Crystal record: Ga5AlP3Sb3 (P3m1)

The starting structure is that of GaSb (P6_3mc), with 1/2 of the Sb replaced by P and 1/6 of the Ga replaced by Al in one ordered arrangement.

How was it computed?
Quantum ESPRESSO relaxed the cell in PBE, with GBRV 1.5 ultrasoft PBE pseudopotentials, cutoffs of 50 Ry for the orbitals and 400 Ry for the density, and Gaussian smearing of 0.02 eV. A copy was also relaxed with the machine-learned potential PET-OMat-S.

Computing times, on virtual CPUs of a shared server
Method | k-points | One run
PBE (Quantum ESPRESSO) | 7×7×1 | 1.9 min on 6 CPUs
MS2 (GPAW) | 7×7×1 | not given
PET-OMat-S | n/a | under 1 s on 1 CPU
One run is the wall time to compute the 12-atom cell from scratch, at fixed geometry with those k-points, plus any analysis of its bands, orbitals and charges, which differs between methods.

The formation energy's elemental references include orthorhombic P.

What does the calculation predict?
Property | PBE | PET-OMat-S
Formation energy (eV/atom) | −0.229 | −0.223
Bulk modulus (GPa) | n/a | 56

What is known of its stability?
At 0 K, PET-OMat-S finds no imaginary vibration in a supercell of 48 atoms.

Where are the atoms?
The crystal is trigonal (P3m1). Its primitive cell in POSCAR format:
Ga5AlP3Sb3
1.0
4.1276 0 0
-2.0638 3.5746 0
0 0 20.4619
Al P Ga Sb
1 3 5 3
Direct
0.3333 0.6667 0.9873
0.6667 0.3333 0.2868
0.6667 0.3333 0.9542
0.3333 0.6667 0.8013
0.6667 0.3333 0.1697
0.6667 0.3333 0.5034
0.3333 0.6667 0.321
0.6667 0.3333 0.8363
0.3333 0.6667 0.6846
0.3333 0.6667 0.1188
0.6667 0.3333 0.6334
0.3333 0.6667 0.4529

Al has 3 P at 2.48 and 1 Sb at 2.69 Å.